Relaxed structures: Zr3PtPd2Zn3

In Zr3PtPd2Zn3, one Pd atom in 6 was replaced by Ag or In. All runs used one cell of 27 atoms, in which the atoms and the lattice relaxed.

Zr3PtPd2Zn3 (P31m), relaxed in r2SCAN (VASP):
{"group": "P31m", "cell": {"a": 7.145, "c": 3.533}, "sites": [["Pd", "2b", "1/3", "2/3", 0.4999], ["Pt", "1a", 0, 0, 0.0004], ["Zn", "3c", 0, 0.7321, 0.4998], ["Zr", "3c", 0, 0.3952, 0.0001]]}

Zr3PtPd2Zn3 (P31m), relaxed in PBEsol (VASP):
{"group": "P31m", "cell": {"a": 7.174, "c": 3.411}, "sites": [["Pd", "2b", "1/3", "2/3", 0.5001], ["Pt", "1a", 0, 0, 0.0003], ["Zn", "3c", 0, 0.7271, 0.4999], ["Zr", "3c", 0, 0.3913, 0.9999]]}

Ag substituting for Pd in Zr3PtPd2Zn3 (P31m), 1 in 6, relaxed in r2SCAN (VASP):
{"group": "R3", "cell": {"a": 12.399, "c": 10.631}, "sites": [["Ag", "3a", 0, 0, 0.4994], ["Pd", "3a", 0, 0, 0.1707], ["Pd", "3a", 0, 0, 0.8301], ["Pd", "9b", 0.0001, 0.6677, 0.5], ["Pt", "9b", 0.0013, 0.334, 0.6666], ["Zn", "9b", 0.1783, 0.4233, 0.1658], ["Zn", "9b", 0.1787, 0.4231, 0.4994], ["Zn", "9b", 0.1791, 0.4231, 0.8348], ["Zr", "9b", 0.0695, 0.87, 0.0002], ["Zr", "9b", 0.0719, 0.865, 0.6704], ["Zr", "9b", 0.0721, 0.8649, 0.3294]]}

Ag substituting for Pd in Zr3PtPd2Zn3 (P31m), 1 in 6, relaxed in PBEsol (VASP):
{"group": "R3", "cell": {"a": 12.381, "c": 10.397}, "sites": [["Ag", "3a", 0, 0, 0.1656], ["Pd", "3a", 0, 0, 0.4962], ["Pd", "3a", 0, 0, 0.8383], ["Pd", "9b", 0.0003, 0.6676, 0.1667], ["Pt", "9b", 0.0016, 0.3342, 0.3332], ["Zn", "9b", 0.1802, 0.4242, 0.8323], ["Zn", "9b", 0.1806, 0.4243, 0.1658], ["Zn", "9b", 0.181, 0.424, 0.5018], ["Zr", "9b", 0.0705, 0.8707, 0.6671], ["Zr", "9b", 0.0731, 0.8657, 0.3366], ["Zr", "9b", 0.0737, 0.8656, 0.9966]]}

In substituting for Pd in Zr3PtPd2Zn3 (P31m), 1 in 6, relaxed in r2SCAN (VASP):
{"group": "R3", "cell": {"a": 12.431, "c": 10.69}, "sites": [["In", "3a", 0, 0, 0.1705], ["Pd", "3a", 0, 0, 0.4849], ["Pd", "3a", 0, 0, 0.845], ["Pd", "9b", 0.001, 0.6668, 0.8334], ["Pt", "9b", 0.0001, 0.3292, 0.6665], ["Zn", "9b", 0.1754, 0.4198, 0.8328], ["Zn", "9b", 0.1786, 0.4236, 0.163], ["Zn", "9b", 0.1799, 0.4244, 0.5038], ["Zr", "9b", 0.0663, 0.8725, 0.666], ["Zr", "9b", 0.0739, 0.8623, 0.9943], ["Zr", "9b", 0.076, 0.861, 0.34]]}

In substituting for Pd in Zr3PtPd2Zn3 (P31m), 1 in 6, relaxed in PBEsol (VASP):
{"group": "R3", "cell": {"a": 12.405, "c": 10.467}, "sites": [["In", "3a", 0, 0, 0.1699], ["Pd", "3a", 0, 0, 0.4831], ["Pd", "3a", 0, 0, 0.8477], ["Pd", "9b", 0.0001, 0.6674, 0.1668], ["Pt", "9b", 0.0047, 0.3376, 0.3331], ["Zn", "9b", 0.1774, 0.4206, 0.8322], ["Zn", "9b", 0.1804, 0.4252, 0.1625], ["Zn", "9b", 0.1816, 0.4252, 0.5047], ["Zr", "9b", 0.0668, 0.8733, 0.6664], ["Zr", "9b", 0.0758, 0.8628, 0.9949], ["Zr", "9b", 0.0769, 0.8612, 0.3392]]}
